Orthorhombic ZrMoSi2 from first principles

This crystal was modelled from ZrTiSi2 (Pmm2; itself made from TiSi by substitution) by replacing Ti by Mo.

VASP relaxed the cell in PBE, with PBE PAW potentials (Si, Zr_sv, Mo_sv), a 500 eV cutoff, Gaussian smearing of 0.1 eV. A copy was also relaxed with the machine-learned potential PET-OMAD-S.

Computing times, on virtual CPUs of a shared server
Method | k-points | One run
PBE (VASP) | 9×9×8 | 66 s on 1 CPU
PET-OMAD-S | n/a | under 1 s on 1 CPU
One run is the wall time to compute the 4-atom cell from scratch, at fixed geometry with those k-points, plus any analysis of its bands, orbitals and charges, which differs between methods.

A machine-learned potential finds that this structure, once disturbed, distorts and gains at least 60 meV per atom. The density of states is a broadened average over interpolated bands, and can be 20% or more from the value at the Fermi level itself. The Fermi velocity is from interpolated bands, which at times puts it 10 to 20% too low.

data_ZrMoSi2
_symmetry_space_group_name_H-M 'Pmmm'
_symmetry_Int_Tables_number 47
_cell_length_a 3.497
_cell_length_b 3.992
_cell_length_c 4.627
_cell_angle_alpha 90
_cell_angle_beta 90
_cell_angle_gamma 90
loop_
_atom_site_label
_atom_site_fract_x
_atom_site_fract_y
_atom_site_fract_z
Si1 0 0.5 0.5
Si2 0.5 0.5 0
Mo1 0.5 0 0.5
Zr1 0 0 0

At 0 K, PET-OMAD-S finds it unstable, with imaginary vibration at the zone centre (down to 150i cm⁻¹).

Property | Method and value
Formation energy (eV/atom) | PBE gives −0.273, PET-OMAD-S gives −0.357
Volume per atom (Å³) | PBE gives 16.15, PET-OMAD-S gives 15.67
Bulk modulus (GPa) | PET-OMAD-S gives 161
Density of states at E_F (states/eV per atom) | PBE gives 0.60
Mean Fermi velocity (10⁵ m/s) | PBE gives 5.0

It has no band gap in PBE, and the states at the Fermi level are mainly Mo d.